Relaxed structures: Y2TaN3O

In Y2TaN3O, every N atom was replaced by P or As. Each began in the structure of Y2TaN3O, and the atoms and the lattice relaxed within its symmetry.

Y2TaP3O (Immm), unstable to distortion according to a learned potential, relaxed in PBEsol:
{"group": "Immm", "cell": {"a": 3.878, "b": 4.712, "c": 14.779}, "sites": [["O", "2b", 0, 0.5, 0.5], ["P", "2d", 0, 0.5, 0], ["P", "4i", 0, 0, 0.1713], ["Ta", "2a", 0, 0, 0], ["Y", "4i", 0, 0, 0.3541]]}

Y2TaP3O (Immm), unstable to distortion according to a learned potential, relaxed in HSE06:
{"group": "Immm", "cell": {"a": 3.885, "b": 4.744, "c": 14.948}, "sites": [["O", "2b", 0, 0.5, 0.5], ["P", "2d", 0, 0.5, 0], ["P", "4i", 0, 0, 0.1703], ["Ta", "2a", 0, 0, 0], ["Y", "4i", 0, 0, 0.3524]]}

Y2TaAs3O (Immm), unstable to distortion according to a learned potential, relaxed in PBEsol:
{"group": "Immm", "cell": {"a": 3.882, "b": 4.884, "c": 15.32}, "sites": [["As", "2d", 0, 0.5, 0], ["As", "4i", 0, 0, 0.1716], ["O", "2b", 0, 0.5, 0.5], ["Ta", "2a", 0, 0, 0], ["Y", "4i", 0, 0, 0.3535]]}

Y2TaAs3O (Immm), unstable to distortion according to a learned potential, relaxed in HSE06:
{"group": "Immm", "cell": {"a": 3.893, "b": 4.911, "c": 15.484}, "sites": [["As", "2d", 0, 0.5, 0], ["As", "4i", 0, 0, 0.1705], ["O", "2b", 0, 0.5, 0.5], ["Ta", "2a", 0, 0, 0], ["Y", "4i", 0, 0, 0.3519]]}
